Computed properties of Sr4Sn2Bi5 (P2/m)

The starting structure is a calculated one from the Alexandria database (agm005663478).

Method
The geometry is from r2SCAN (our DFT code, 500 eV cutoff) under symmetry constraints. Values from PBEsol (our DFT code) and the machine-learned potential MACE-MPA-0 follow a separate relaxation.

Computing times, on virtual CPUs of a shared AMD EPYC server
Method | k-points | One run
r2SCAN (our DFT code) | 4×7×3 | 1.7 min on 1 CPU
r2SCAN (VASP) | 4×7×3 | not given
PBEsol (our DFT code) | 4×7×3 | 61 s on 1 CPU
MS0 (VASP) | 4×7×3 | not given
r2SCAN+SOC (our DFT code) | 4×7×3 | 68 s on 4 CPUs
HSE06 (our DFT code) | 4×7×3 | 79 s on 6 CPUs
MACE-MPA-0 | n/a | under 1 s on 1 CPU
One run is the wall time to compute the 11-atom cell from scratch, at fixed geometry with those k-points, plus any analysis of its bands, orbitals and charges, which differs between methods.

The density of states is a broadened average over interpolated bands, and can be 20% or more from the value at the Fermi level itself.

Structure
data_Sr4Sn2Bi5
_symmetry_space_group_name_H-M 'P2/m'
_symmetry_Int_Tables_number 10
_cell_length_a 8.162
_cell_length_b 4.691
_cell_length_c 10.113
_cell_angle_alpha 90
_cell_angle_beta 95.37
_cell_angle_gamma 90
loop_
_atom_site_label
_atom_site_fract_x
_atom_site_fract_y
_atom_site_fract_z
Sr1 0.2453 0 0.5861
Sr2 0.2854 0 0.1198
Sn1 0.4209 0.5 0.3682
Bi1 0 0.5 0
Bi2 0.0544 0.5 0.3249
Bi3 0.6492 0.5 0.1508

Properties
Property | r2SCAN | PBEsol | MACE-MPA-0
Formation energy (eV/atom) | −0.683 | −0.626 | −0.596
Volume per atom (Å³) | 35.04 | 33.58 | 35.85
Bulk modulus (GPa) | n/a | 38 | n/a
Density of states within 0.4 eV of E_F (states/eV per atom) | 0.43 | 0.47 | n/a
Highest phonon at Γ (cm⁻¹) | n/a | 159 | 126

It has no band gap in r2SCAN, and the states at the Fermi level are mainly Bi p and Sn p. It has none in HSE06 either.

Stability
At 0 K, PBEsol finds no imaginary vibration at the zone centre, though MACE-MPA-0 finds a vibration that is very soft or unstable.